ScMnCl5 (C2/c)

This crystal was modelled from ScMnF5 (C2/c) by replacing F by Cl.

How was it computed?
We optimised the atoms and lattice with plane-wave PBEsol, keeping the symmetry. For comparison we relaxed it with the hybrid HSE06 and r2SCAN.

Computing times, on virtual CPUs of a shared AMD EPYC server
Method | k-points | One run
PBEsol | 5×5×3 | 2.7 min on 1 CPU
r2SCAN | 5×5×3 | 63 s on 2 CPUs
HSE06 | 5×5×3 | 3 min on 8 CPUs
HISS | 5×5×3 | 98 s on 12 CPUs
PBEsol+DMFT (w2dynamics) | 6×6×6 | not given
One run is the wall time to compute the 14-atom cell from scratch, at fixed geometry with those k-points, plus any analysis of its bands, orbitals and charges, which differs between methods. DMFT's k-points and times are for primitive cells, which can have fewer atoms, and one run covers its bands and all the iterations of its loop.

An atom moved by 1.4 Å as the cell relaxed, so its bonds may not be those that it was built with. The cell's proportions changed by 39% as it relaxed. The formation energy's elemental references include antiferromagnetic fcc Mn. Bulk ScMnCl5 was computed with parallel spins. At its relaxed geometry under PBEsol, the lower of two antiparallel starts ends within 15 meV per magnetic atom, so the true order is left open.

Where are the atoms?
data_ScMnCl5
_symmetry_space_group_name_H-M 'C2/c'
_symmetry_Int_Tables_number 15
_cell_length_a 9.722
_cell_length_b 9.489
_cell_length_c 9.573
_cell_angle_alpha 90
_cell_angle_beta 120.05
_cell_angle_gamma 90
loop_
_atom_site_label
_atom_site_fract_x
_atom_site_fract_y
_atom_site_fract_z
Cl1 0 0.1885 0.25
Cl2 0.3164 0.0042 0.0255
Cl3 0.1179 0.2094 0.6596
Sc1 0.25 0.75 0
Mn1 0 0.628 0.25

What does the calculation predict?
Band gap (eV): PBEsol gives 2.16, HSE06 gives 4.56, r2SCAN gives 2.98
Formation energy (eV/atom): PBEsol gives −1.647, HSE06 gives −1.969, r2SCAN gives −2.027
Spin moment per atom (μB): PBEsol gives 0.71, HSE06 gives 0.71, r2SCAN gives 0.71
Volume per atom (Å³): PBEsol gives 27.30, HSE06 gives 29.19, r2SCAN gives 27.86

In PBEsol the valence edge is mainly Mn d and Cl p; the conduction edge is mainly Sc d and Mn d. Dynamical mean-field theory (PBEsol+DMFT in w2dynamics; U = 6.8 eV and J = 0.76 eV on Mn d; a static U of 4 eV on Cl p) describes the paramagnet at 600 K. Such results depend on U and J, and a gap is typically 0.6 eV off. The paramagnet is an insulator, whose states are 44% Mn d just below the gap and 0% just above. It has a gap of about 3.6 eV and unscreened d moments of up to 4.8 μB.

What is known of its stability?
At 0 K, PBEsol finds a vibration that is very soft or unstable.